Computed properties of Ni6SbSe2 (I4mm)

Ni6SbSe2 was built from Ni6SbTe2 (I4mm) by replacing Te by Se.

The geometry is from LDA (Quantum ESPRESSO, 45 Ry cutoff) under symmetry constraints. Values from the machine-learned potential MACE-MPA-0 and optB88-vdW (VASP) follow a separate relaxation.

Computing times, on virtual CPUs of a shared server
Method | k-points | One run
LDA (Quantum ESPRESSO) | 8×8×8 | 2.9 min on 8 CPUs
optB88-vdW (VASP) | 8×8×8 | not given
r2SCAN (VASP) | 8×8×8 | not given
MACE-MPA-0 | n/a | under 1 s on 1 CPU
One run is the wall time to compute the 9-atom cell from scratch, at fixed geometry with those k-points, plus any analysis of its bands, orbitals and charges, which differs between methods.

The density of states is a broadened average over interpolated bands, and can be 20% or more from the value at the Fermi level itself. The properties listed below are for a state with no moment on Ni.

Property | Method and value
Formation energy (eV/atom) | LDA gives −0.219, MACE-MPA-0 gives −0.185, optB88-vdW gives −0.164
Volume per atom (Å³) | LDA gives 13.24, MACE-MPA-0 gives 14.19, optB88-vdW gives 14.39
Bulk modulus (GPa) | MACE-MPA-0 gives 120
Density of states at E_F (states/eV per atom) | LDA gives 0.77, optB88-vdW gives 0.87

It has no band gap in LDA, and the states at the Fermi level are mainly Ni d.

At 0 K, MACE-MPA-0 finds no imaginary vibration in a supercell of 36 atoms.

data_Ni6SbSe2
_symmetry_space_group_name_H-M 'I4mm'
_symmetry_Int_Tables_number 107
_cell_length_a 3.627
_cell_length_b 3.627
_cell_length_c 18.108
_cell_angle_alpha 90
_cell_angle_beta 90
_cell_angle_gamma 90
loop_
_atom_site_label
_atom_site_fract_x
_atom_site_fract_y
_atom_site_fract_z
Ni1 0 0.5 0.1028
Ni2 0 0.5 0.4007
Ni3 0 0 0.0025
Ni4 0 0 0.3031
Sb1 0 0 0.501
Se1 0 0 0.1798
Se2 0 0 0.8162